Relaxed structures from a DFT study of interstitial Zn in WS2 (P63/mmc)

They can include metastable forms and reference structures, such as a clean host or a free molecule. Learned potentials proposed many of the starting structures, and made any amorphous part.

A periodic cell (S36W18Zn, charge +2), relaxed in r2SCAN+rVV10:
55
Lattice="9.5115 0 0 4.7557 8.2372 0 0 0 12.4942" pbc="T T T"
S 1.542 0.888 1.467
S 4.729 0.88 1.466
S 7.923 0.891 1.465
S 9.489 3.648 1.492
S 3.141 3.662 1.466
S 6.324 3.661 1.467
S 4.73 6.39 1.49
S 7.888 6.37 1.472
S 11.085 6.37 1.472
W 3.107 1.825 2.995
W 6.346 1.822 2.993
W 9.484 1.806 3.044
W 4.728 4.55 3.037
W 9.482 7.237 3.014
W 6.315 7.298 3.044
W 12.649 7.3 3.042
W 7.897 4.551 3.051
W 11.072 4.551 3.05
S 4.732 0.88 4.435
S 1.566 0.9 4.595
S 7.898 0.902 4.594
S 3.157 3.63 4.599
S 6.307 3.625 4.595
S 9.489 3.64 4.611
S 4.73 6.388 4.603
S 7.9 6.38 4.605
S 11.077 6.381 4.607
Zn 4.746 1.65 6.449
S 9.505 1.827 7.883
S 3.094 1.885 7.937
S 6.401 1.882 7.938
S 4.746 4.576 7.883
S 7.922 4.589 7.882
S 11.085 4.591 7.879
S 6.326 7.317 7.874
S 9.503 7.33 7.873
S 12.679 7.317 7.87
W 9.51 3.668 9.439
W 4.751 6.408 9.435
W 7.92 6.423 9.436
W 11.095 6.423 9.436
W 1.555 0.898 9.452
W 4.753 0.926 9.466
W 7.952 0.899 9.452
W 3.164 3.704 9.465
W 6.34 3.703 9.464
S 3.151 1.835 11.003
S 6.347 1.835 11.004
S 9.505 1.83 11.012
S 4.749 4.593 11.023
S 7.934 4.593 11.005
S 11.076 4.596 11.006
S 6.328 7.312 11.007
S 9.504 7.332 10.999
S 12.677 7.313 11.007

A periodic cell (S76W38Zn, charge +1, atomic moments summing to 0.8 μB), relaxed in r2SCAN+rVV10:
115
Lattice="-11.0967 -8.2372 0 -12.6819 5.4914 0 -6.341 0 -12.4942" pbc="T T T"
Zn -22.229 -0.018 -12.493
S -15.846 -7.307 -10.917
S -23.774 -4.571 -10.907
S -20.612 -4.573 -10.908
S -17.445 -4.563 -10.917
S -14.27 -4.561 -10.908
S -25.356 -1.816 -10.9
S -22.192 -1.826 -10.866
S -19.03 -1.817 -10.901
S -15.859 -1.816 -10.914
S -12.687 -1.822 -10.907
S -9.511 -1.829 -10.901
S -23.781 0.928 -10.866
S -20.605 0.927 -10.873
S -17.437 0.93 -10.908
S -14.267 0.925 -10.919
S -11.096 0.916 -10.914
S -7.925 0.917 -10.917
S -19.016 3.67 -10.91
S -15.844 3.675 -10.914
W -17.437 -6.397 -9.359
W -15.859 -3.65 -9.355
W -14.271 -0.902 -9.354
W -15.847 1.842 -9.354
W -12.683 1.834 -9.354
W -9.509 1.833 -9.354
W -17.433 4.591 -9.355
W -14.267 -6.392 -9.348
W -25.358 -3.652 -9.347
W -22.193 -3.677 -9.325
W -19.028 -3.654 -9.348
W -12.703 -3.64 -9.326
W -23.786 -0.91 -9.31
W -20.6 -0.91 -9.313
W -17.44 -0.902 -9.348
W -11.099 -0.91 -9.347
W -7.921 -0.909 -9.349
W -22.192 1.848 -9.313
W -19.003 1.852 -9.328
S -15.854 -7.308 -7.796
S -20.602 -4.584 -7.781
S -17.44 -4.57 -7.796
S -14.284 -4.563 -7.782
S -11.109 -4.558 -7.762
S -25.378 -1.827 -7.774
S -22.192 -1.837 -7.762
S -19.01 -1.83 -7.776
S -15.854 -1.82 -7.794
S -12.692 -1.81 -7.78
S -9.509 -1.805 -7.776
S -20.593 0.933 -7.764
S -17.423 0.929 -7.783
S -14.267 0.925 -7.793
S -11.095 0.922 -7.793
S -7.92 0.924 -7.796
S -19.011 3.684 -7.783
S -15.85 3.672 -7.794
S -12.687 3.655 -7.781
S -17.442 -6.414 -4.697
S -14.267 -6.412 -4.698
S -11.097 -6.414 -4.699
S -22.195 -3.67 -4.698
S -19.035 -3.682 -4.712
S -15.853 -3.684 -4.717
S -12.671 -3.679 -4.711
S -9.509 -3.669 -4.698
S -20.624 -0.927 -4.711
S -17.45 -0.93 -4.729
S -14.252 -0.93 -4.729
S -11.08 -0.926 -4.709
S -7.924 -0.919 -4.696
S -4.76 -0.906 -4.71
S -19.035 1.833 -4.717
S -15.85 1.84 -4.73
S -12.666 1.829 -4.716
S -9.509 1.818 -4.696
S -14.262 4.583 -4.71
W -19.044 -1.851 -3.167
W -15.85 -1.846 -3.18
W -12.662 -1.848 -3.164
W -17.443 0.915 -3.18
W -14.259 0.912 -3.179
W -15.852 3.678 -3.165
W -12.68 -7.323 -3.137
W -20.612 -4.589 -3.138
W -17.442 -4.58 -3.144
W -14.263 -4.579 -3.145
W -11.092 -4.587 -3.138
W -7.923 -4.588 -3.145
W -22.198 -1.839 -3.138
W -9.504 -1.839 -3.137
W -6.335 -1.835 -3.144
W -11.096 0.903 -3.143
W -7.925 0.908 -3.133
W -4.757 0.915 -3.137
W -12.686 3.654 -3.144
S -14.267 -6.405 -1.578
S -11.096 -6.415 -1.573
S -22.2 -3.673 -1.578
S -19.029 -3.668 -1.584
S -15.852 -3.66 -1.592
S -12.677 -3.667 -1.584
S -9.503 -3.673 -1.578
S -6.332 -3.672 -1.592
S -20.608 -0.928 -1.585
S -17.441 -0.925 -1.626
S -14.263 -0.923 -1.622
S -11.093 -0.929 -1.583
S -7.918 -0.926 -1.575
S -4.752 -0.917 -1.583
S -15.849 1.828 -1.623
S -12.688 1.818 -1.591
S -9.516 1.819 -1.575
S -6.342 1.832 -1.576
S -14.27 4.573 -1.584

A periodic cell (S36W18Zn, charge +2), relaxed in HSE06:
55
Lattice="9.5115 0 0 4.7557 8.2372 0 0 0 12.4942" pbc="T T T"
Zn 14.252 8.226 0.002
S 4.758 0.919 1.618
S 3.17 3.667 1.618
S 6.346 3.668 1.617
S 9.513 3.665 1.631
S 7.926 6.413 1.63
S 11.1 6.413 1.629
S 1.567 0.913 1.655
S 7.944 0.921 1.652
S 4.761 6.421 1.653
W 3.179 1.837 3.164
W 6.324 1.836 3.168
W 9.507 1.844 3.203
W 4.75 4.56 3.168
W 7.921 4.576 3.175
W 11.098 4.576 3.174
W 6.347 7.316 3.202
W 9.509 7.327 3.172
W 12.671 7.318 3.197
S 1.601 0.927 4.731
S 4.756 0.928 4.721
S 7.912 0.926 4.731
S 3.178 3.659 4.721
S 6.337 3.662 4.722
S 9.514 3.679 4.732
S 4.755 6.393 4.731
S 7.939 6.407 4.73
S 11.09 6.408 4.729
S 3.178 1.831 7.759
S 6.328 1.832 7.757
S 9.512 1.843 7.757
S 4.753 4.56 7.756
S 7.931 4.576 7.765
S 11.088 4.576 7.766
S 6.354 7.311 7.757
S 9.51 7.309 7.766
S 12.667 7.309 7.758
W 1.597 0.919 9.29
W 4.758 0.911 9.315
W 7.919 0.922 9.286
W 3.17 3.662 9.314
W 6.346 3.662 9.312
W 9.516 3.675 9.32
W 4.761 6.394 9.286
W 7.943 6.402 9.32
W 11.086 6.399 9.322
S 9.508 1.813 10.835
S 6.326 7.321 10.836
S 12.697 7.326 10.83
S 3.167 1.825 10.857
S 6.341 1.826 10.857
S 4.754 4.571 10.856
S 7.921 4.569 10.87
S 11.096 4.569 10.869
S 9.51 7.318 10.869

A periodic cell (S36W18Zn, charge +1, net moment 1 μB), relaxed in HSE06:
55
Lattice="9.5115 0 0 4.7557 8.2372 0 0 0 12.4942" pbc="T T T"
S 4.759 0.924 1.649
S 3.178 3.666 1.65
S 6.336 3.664 1.649
S 9.511 3.666 1.649
S 1.592 0.923 1.671
S 7.927 0.919 1.669
S 4.755 6.414 1.665
S 7.926 6.41 1.65
S 11.096 6.411 1.651
W 3.185 1.84 3.208
W 6.326 1.837 3.209
W 9.509 1.838 3.212
W 4.753 4.566 3.212
W 7.918 4.574 3.196
W 11.096 4.572 3.195
W 6.344 7.321 3.212
W 9.506 7.326 3.196
W 12.672 7.32 3.213
S 9.512 3.673 4.746
S 7.934 6.406 4.748
S 11.088 6.405 4.747
S 1.594 0.925 4.751
S 4.759 0.916 4.755
S 7.923 0.924 4.753
S 3.172 3.668 4.756
S 6.339 3.665 4.754
S 4.757 6.408 4.754
S 3.179 1.833 7.741
S 6.333 1.831 7.74
S 9.51 1.83 7.734
S 4.755 4.564 7.741
S 7.927 4.572 7.733
S 11.094 4.569 7.732
S 6.344 7.314 7.734
S 9.508 7.321 7.732
S 12.673 7.312 7.737
W 1.595 0.917 9.275
W 4.761 0.911 9.292
W 7.923 0.917 9.276
W 3.17 3.665 9.293
W 6.348 3.663 9.292
W 9.514 3.671 9.276
W 4.758 6.399 9.276
W 7.941 6.4 9.278
W 11.082 6.397 9.28
S 3.17 1.827 10.836
S 6.341 1.827 10.837
S 9.512 1.824 10.822
S 4.756 4.571 10.838
S 7.931 4.573 10.838
S 11.089 4.571 10.838
S 6.34 7.319 10.819
S 9.508 7.313 10.838
S 12.675 7.315 10.816
Zn 14.261 8.233 12.492

A periodic cell (S36W18Zn), relaxed in HSE06:
55
Lattice="9.5115 0 0 4.7557 8.2372 0 0 0 12.4942" pbc="T T T"
Zn 14.259 8.232 -0.001
S 1.604 0.928 1.674
S 4.761 0.93 1.661
S 7.919 0.92 1.671
S 3.186 3.664 1.663
S 6.328 3.66 1.664
S 9.511 3.666 1.653
S 4.753 6.409 1.666
S 7.925 6.409 1.655
S 11.095 6.409 1.658
W 3.187 1.841 3.23
W 6.329 1.838 3.232
W 9.51 1.834 3.211
W 4.755 4.572 3.236
W 7.916 4.571 3.2
W 11.097 4.567 3.2
W 6.34 7.324 3.212
W 9.502 7.328 3.202
W 12.675 7.322 3.215
S 9.511 3.671 4.745
S 7.931 6.405 4.749
S 11.086 6.403 4.748
S 1.591 0.924 4.759
S 4.76 0.909 4.767
S 7.93 0.922 4.762
S 3.17 3.672 4.769
S 6.34 3.666 4.766
S 4.759 6.418 4.764
S 3.181 1.835 7.74
S 6.336 1.833 7.739
S 9.508 1.82 7.724
S 4.756 4.567 7.742
S 7.927 4.571 7.722
S 11.096 4.565 7.718
S 6.337 7.316 7.726
S 9.506 7.328 7.72
S 12.676 7.313 7.729
W 1.592 0.915 9.273
W 4.765 0.91 9.286
W 7.927 0.913 9.275
W 3.17 3.671 9.288
W 6.351 3.667 9.287
W 9.512 3.664 9.252
W 4.757 6.404 9.277
W 7.938 6.4 9.257
W 11.079 6.396 9.258
S 3.172 1.829 10.83
S 6.342 1.828 10.832
S 9.515 1.828 10.822
S 4.756 4.571 10.834
S 7.939 4.577 10.824
S 11.081 4.573 10.825
S 6.348 7.318 10.816
S 9.506 7.308 10.827
S 12.663 7.309 10.812

A periodic cell (S36W18Zn, charge +2), relaxed in DD-RSH-CAM:
55
Lattice="9.5115 0 0 4.7557 8.2372 0 0 0 12.4942" pbc="T T T"
Zn 14.254 8.228 0.001
S 4.758 0.919 1.612
S 3.17 3.668 1.612
S 6.346 3.669 1.61
S 9.513 3.666 1.625
S 7.927 6.413 1.624
S 11.101 6.414 1.623
S 1.574 0.915 1.653
S 7.939 0.921 1.651
S 4.761 6.419 1.652
W 3.182 1.839 3.163
W 6.323 1.837 3.165
W 9.508 1.845 3.201
W 4.751 4.56 3.165
W 7.921 4.576 3.171
W 11.096 4.576 3.17
W 6.349 7.316 3.2
W 9.509 7.326 3.168
W 12.669 7.317 3.197
S 1.602 0.928 4.73
S 4.757 0.927 4.72
S 7.913 0.927 4.73
S 3.178 3.661 4.72
S 6.337 3.662 4.721
S 9.514 3.679 4.731
S 4.756 6.394 4.73
S 7.94 6.406 4.73
S 11.089 6.407 4.729
S 3.179 1.831 7.759
S 6.327 1.831 7.757
S 9.511 1.843 7.757
S 4.753 4.559 7.757
S 7.93 4.575 7.767
S 11.089 4.575 7.768
S 6.354 7.31 7.757
S 9.509 7.309 7.768
S 12.665 7.309 7.758
W 1.598 0.92 9.291
W 4.758 0.911 9.319
W 7.919 0.923 9.287
W 3.171 3.661 9.318
W 6.345 3.661 9.316
W 9.516 3.677 9.322
W 4.76 6.393 9.287
W 7.944 6.4 9.322
W 11.085 6.398 9.325
S 9.508 1.817 10.837
S 6.329 7.319 10.837
S 12.691 7.323 10.832
S 3.167 1.824 10.864
S 6.341 1.825 10.864
S 4.754 4.572 10.863
S 7.921 4.568 10.877
S 11.096 4.569 10.876
S 9.509 7.318 10.875

A periodic cell (S36W18Zn, charge +1, net moment 1 μB), relaxed in DD-RSH-CAM:
55
Lattice="9.5115 0 0 4.7557 8.2372 0 0 0 12.4942" pbc="T T T"
S 4.759 0.925 1.641
S 3.179 3.666 1.641
S 6.337 3.664 1.64
S 9.512 3.666 1.64
S 7.926 6.411 1.641
S 11.097 6.411 1.642
S 1.595 0.925 1.669
S 7.924 0.922 1.666
S 4.756 6.41 1.663
W 3.185 1.841 3.203
W 6.325 1.839 3.205
W 9.509 1.839 3.209
W 4.753 4.565 3.207
W 7.919 4.574 3.189
W 11.096 4.572 3.189
W 6.345 7.32 3.209
W 9.506 7.326 3.189
W 12.672 7.32 3.21
S 1.595 0.926 4.75
S 9.512 3.674 4.744
S 7.935 6.406 4.745
S 11.088 6.405 4.744
S 4.759 0.917 4.751
S 7.923 0.924 4.752
S 3.173 3.668 4.752
S 6.34 3.665 4.751
S 4.758 6.407 4.753
S 3.179 1.833 7.744
S 6.332 1.832 7.743
S 9.509 1.83 7.735
S 4.754 4.563 7.744
S 7.927 4.572 7.737
S 11.094 4.569 7.736
S 6.344 7.313 7.736
S 9.508 7.321 7.736
S 12.671 7.311 7.738
W 1.595 0.918 9.278
W 4.761 0.911 9.298
W 7.922 0.918 9.278
W 3.171 3.665 9.299
W 6.348 3.663 9.298
W 9.514 3.671 9.281
W 4.758 6.398 9.278
W 7.941 6.399 9.283
W 11.081 6.396 9.284
S 3.17 1.826 10.845
S 6.34 1.826 10.846
S 9.511 1.827 10.825
S 4.755 4.571 10.847
S 7.93 4.573 10.848
S 11.088 4.571 10.847
S 6.343 7.316 10.822
S 9.507 7.312 10.847
S 12.672 7.313 10.818
Zn 14.261 8.234 12.491

A periodic cell (S36W18Zn), relaxed in DD-RSH-CAM:
55
Lattice="9.5115 0 0 4.7557 8.2372 0 0 0 12.4942" pbc="T T T"
Zn 14.257 8.23 0
S 9.511 3.666 1.648
S 7.925 6.409 1.65
S 1.605 0.929 1.67
S 4.76 0.929 1.656
S 7.918 0.922 1.668
S 3.185 3.664 1.658
S 6.328 3.66 1.659
S 4.753 6.406 1.663
S 11.095 6.409 1.652
W 3.19 1.843 3.228
W 6.329 1.84 3.23
W 9.512 1.836 3.209
W 4.756 4.572 3.235
W 7.918 4.572 3.197
W 11.099 4.568 3.197
W 6.343 7.325 3.209
W 9.504 7.329 3.199
W 12.676 7.323 3.213
S 9.511 3.671 4.745
S 7.931 6.405 4.748
S 11.086 6.403 4.747
S 1.591 0.924 4.757
S 4.76 0.909 4.767
S 7.93 0.922 4.76
S 3.169 3.672 4.77
S 6.341 3.666 4.766
S 4.758 6.417 4.762
S 3.181 1.835 7.74
S 6.336 1.833 7.739
S 9.509 1.82 7.726
S 4.756 4.567 7.742
S 7.927 4.571 7.722
S 11.097 4.565 7.718
S 6.337 7.316 7.727
S 9.507 7.329 7.72
S 12.677 7.313 7.73
W 1.591 0.914 9.275
W 4.764 0.909 9.288
W 7.924 0.913 9.277
W 3.168 3.669 9.291
W 6.349 3.665 9.29
W 9.511 3.665 9.253
W 4.755 6.402 9.278
W 7.938 6.398 9.259
W 11.076 6.394 9.259
S 3.173 1.829 10.835
S 6.342 1.828 10.838
S 9.515 1.83 10.825
S 4.756 4.572 10.84
S 7.939 4.577 10.829
S 11.082 4.573 10.829
S 6.35 7.317 10.819
S 9.507 7.309 10.832
S 12.661 7.308 10.815
